Crystal record: In4AlPBi4 (I-4m2)

In4AlPBi4 was built from In4AlPSb4 (I-4m2; itself made from InSb by substitution) by replacing Sb by Bi.

Method
Structure relaxed by r2SCAN in our DFT code. Relaxed separately: PBEsol (our DFT code).

Computing times, on virtual CPUs of a shared AMD EPYC server
Method | k-points | One run
r2SCAN (our DFT code) | 7×7×7 | 2.5 min on 1 CPU
PBEsol (our DFT code) | 7×7×7 | 81 s on 1 CPU
TASK (VASP) | 7×7×7 | not given
r2SCAN+SOC (our DFT code) | 7×7×7 | 2.2 min on 4 CPUs
HISS (our DFT code) | 4×4×4 | 63 s on 4 CPUs
HSE06 (our DFT code) | 7×7×7 | 1.7 min on 16 CPUs
One run is the wall time to compute the 10-atom cell from scratch, at fixed geometry with those k-points, plus any analysis of its bands, orbitals and charges, which differs between methods.

The formation energy's elemental references include orthorhombic P. For the thermal conductivity, force constants were fitted to randomly displaced supercells, with k-meshes of their own, for the phonons' Boltzmann equation with three-phonon, four-phonon and isotope scattering. The crystal is perfect, ordered and at its 0 K volume, and conduction and scattering by electrons are left out. With r2SCAN or PBEsol, half of about 90 measured crystals came within a fifth and nine in ten within a factor of 2, not counting the softest and most anharmonic, for which no value is given. Where a gap was too narrow for Born charges, long-range dipole forces are left out, which in tests changed a value by up to about 10%. A random alloy can conduct several times less than an ordered one, and tens of times less if its masses differ widely. A learned potential lacks long-range dipole forces, and is typically 10 to 25% from DFT.

Structure
The crystal is tetragonal, I-4m2 (No. 119), with a = 4.595 Å, c = 32.583 Å. Its sites are Al 2b (0, 0, 1/2); P 2c (0, 1/2, 1/4); In 4e (0, 0, 0.2912), 4e (0, 0, 0.1018); Bi 4f (0, 1/2, 0.0475), 4f (1/2, 0, 0.1552).

Properties
Property | Method and value
Formation energy (eV/atom) | r2SCAN gives −0.078, PBEsol gives 0.056
Volume per atom (Å³) | r2SCAN gives 34.40, PBEsol gives 33.91
Mean lattice thermal conductivity at 300 K (W/(m K)) | r2SCAN gives 3.7, PBEsol gives 2.2
Bulk modulus (GPa) | PBEsol gives 41

It has no band gap in r2SCAN. It has none in HSE06 either. With a new fit of force constants to other supercells, with denser k-meshes, and a denser mesh of phonons, r2SCAN gives a mean lattice thermal conductivity at 300 K of 4.2 W/(m K).

Stability
At 0 K, r2SCAN finds no imaginary vibration at the zone centre.